Computed properties of Nb3RuCN2 (Immm)

Nb3RuCN2 was built from Nb3MoCN2 (Immm; itself made from Nb4N3 by substitution) by replacing Mo by Ru.

We optimised the atoms and lattice with plane-wave r2SCAN, keeping the symmetry. For comparison we relaxed it with the hybrid HSE06, PBEsol and the machine-learned potential MACE-MPA-0.

Computing times, on virtual CPUs of a shared AMD EPYC server
Method | k-points | One run
r2SCAN | 12×12×12 | 1.7 min on 1 CPU
PBEsol | 12×12×12 | 59 s on 1 CPU
r2SCAN+rVV10 | 12×12×12 | 61 s on 1 CPU
HSE06 | 10×10×10 | 42 s on 8 CPUs
HSE03 | 10×10×10 | 41 s on 8 CPUs
MACE-MPA-0 | n/a | under 1 s on 1 CPU
One run is the wall time to compute the 7-atom cell from scratch, at fixed geometry with those k-points, plus any analysis of its bands, orbitals and charges, which differs between methods.

The formation energy's elemental references include diamond-cubic C. HSE06 tends to make a metal's bands too wide and its moments too large, so a GGA is often nearer to measurement. The density of states is a broadened average over interpolated bands, and can be 20% or more from the value at the Fermi level itself.

data_Nb3RuCN2
_symmetry_space_group_name_H-M 'Immm'
_symmetry_Int_Tables_number 71
_cell_length_a 4.358
_cell_length_b 4.368
_cell_length_c 8.632
_cell_angle_alpha 90
_cell_angle_beta 90
_cell_angle_gamma 90
loop_
_atom_site_label
_atom_site_fract_x
_atom_site_fract_y
_atom_site_fract_z
C1 0 0 0
N1 0.5 0 0.2497
Nb1 0.5 0 0
Nb2 0 0 0.2415
Ru1 0 0.5 0

Property | r2SCAN | HSE06 | PBEsol | MACE-MPA-0
Formation energy (eV/atom) | −0.690 | −0.676 | −0.707 | −0.622
Volume per atom (Å³) | 11.74 | 11.54 | 11.47 | 11.77
Bulk modulus (GPa) | n/a | n/a | 271 | 270
Density of states at E_F (states/eV per atom) | 0.58 | 0.46 | 0.60 | n/a
Shear modulus (GPa) | n/a | n/a | 130 | 111
Debye temperature from elasticity (K) | n/a | n/a | 570 | 530
Highest phonon at Γ (cm⁻¹) | n/a | n/a | 736 | 589

It has no band gap in r2SCAN, and the states at the Fermi level are mainly Nb d and Ru d. It has none in HSE06 or HSE03 either.

At 0 K, PBEsol finds it unstable, with imaginary vibration at the zone centre (down to 93i cm⁻¹).